Relaxed structures: HfSi2

One point defect at a time was put into HfSi2: Si vacancy (next to 6 Hf and 2 Si); Hf vacancy; O interstitial. The perfect cell has 30 atoms. Its lattice was held, and the atoms relaxed.

A neutral Si vacancy (next to 6 Hf and 2 Si) in HfSi2 (Cmcm), 30-atom cell, relaxed in PBEsol (Quantum ESPRESSO):
29
Lattice="-3.6536 0 -7.2728 7.3072 0 -3.6364 1.8268 -7.1882 3.6364" pbc="T T T"
Hf 3.677 -1.504 -8.207
Si -1.824 -0.553 -6.514
Hf 1.846 -5.703 -6.385
Si -0.009 -3.612 -6.353
Si 3.654 -3.606 -6.364
Si 1.84 -0.819 -6.375
Si 5.467 -0.819 -6.353
Hf 5.461 -5.703 -6.342
Si -1.794 -3.633 -4.55
Si 3.617 -6.421 -4.546
Si 1.794 -3.633 -4.541
Si 5.476 -3.601 -4.545
Hf 0 -1.491 -4.546
Hf 3.63 -1.504 -4.52
Hf 1.841 -5.709 -2.698
Hf 5.48 -5.7 -2.727
Si 0.009 -3.612 -2.738
Si 3.64 -3.602 -2.722
Si 7.321 -3.602 -2.732
Si 5.48 -0.806 -2.727
Si 1.824 -0.553 -2.577
Si -0.007 -6.444 -0.913
Si 3.661 -6.444 -0.905
Si 7.344 -6.421 -0.909
Si 1.827 -3.6 -0.909
Si 5.485 -3.601 -0.91
Hf -0.019 -1.512 -0.911
Hf 3.673 -1.512 -0.907
Hf 1.812 -5.709 0.88

A neutral Hf vacancy in HfSi2 (Cmcm), 30-atom cell, relaxed in PBEsol (Quantum ESPRESSO):
29
Lattice="-3.6536 0 -7.2728 7.3072 0 -3.6364 1.8268 -7.1882 3.6364" pbc="T T T"
Hf 3.66 -1.525 -8.193
Hf 1.837 -5.725 -6.381
Si -0.026 -3.672 -6.368
Si 3.662 -3.603 -6.36
Si -1.827 -0.68 -6.364
Si 5.52 -0.737 -6.358
Hf 5.496 -5.713 -6.317
Si 1.829 -0.773 -6.331
Si -0.158 -6.289 -4.652
Si -1.827 -3.703 -4.587
Si 1.837 -3.593 -4.556
Hf -0.016 -1.527 -4.572
Si 3.654 -6.453 -4.546
Si 5.47 -3.593 -4.535
Hf 3.654 -1.5 -4.546
Hf 1.811 -5.713 -2.775
Si 5.478 -0.773 -2.76
Hf 5.47 -5.725 -2.71
Si 7.333 -3.672 -2.723
Si 0 -3.595 -2.727
Si 3.645 -3.603 -2.731
Si 1.788 -0.737 -2.733
Si 7.453 -6.298 -0.988
Si 1.827 -3.703 -0.868
Si 5.48 -3.596 -0.909
Hf 0.016 -1.527 -0.883
Hf 3.647 -1.525 -0.898
Si 0.158 -6.289 -0.803
Si 3.507 -6.298 -0.83

A neutral O interstitial in HfSi2 (Cmcm), 30-atom cell, relaxed in PBEsol (Quantum ESPRESSO):
31
Lattice="-3.6536 0 -7.2728 7.3072 0 -3.6364 1.8268 -7.1882 3.6364" pbc="T T T"
Hf 3.715 -1.48 -8.209
Hf 0.179 -1.449 -8.165
Hf 1.906 -5.651 -6.36
Hf 5.52 -5.651 -6.368
Si 3.713 -3.567 -6.364
Si 5.503 -0.75 -6.387
Si 0.11 -3.596 -6.336
Si -1.768 -0.682 -6.345
Si 1.924 -0.749 -6.34
Si 1.896 -3.565 -4.556
Si 5.533 -3.581 -4.552
Si 0.06 -6.36 -4.545
Si 3.742 -6.372 -4.544
Si -1.779 -3.565 -4.536
Hf 0.059 -1.484 -4.546
Hf 3.71 -1.479 -4.518
Hf 1.899 -5.652 -2.762
Si 0.008 -3.596 -2.755
Hf 5.54 -5.662 -2.727
Si 3.756 -3.595 -2.741
Si 7.321 -3.595 -2.713
Si 1.887 -0.682 -2.746
Si 5.54 -0.745 -2.728
Si 7.339 -6.373 -0.91
Si 0.06 -6.332 -0.909
Si 3.713 -6.331 -0.909
Si 1.874 -3.878 -0.909
Si 5.543 -3.581 -0.902
O 1.888 -2.222 -0.908
Hf -0.059 -1.452 -0.926
Hf 1.874 -5.653 0.944
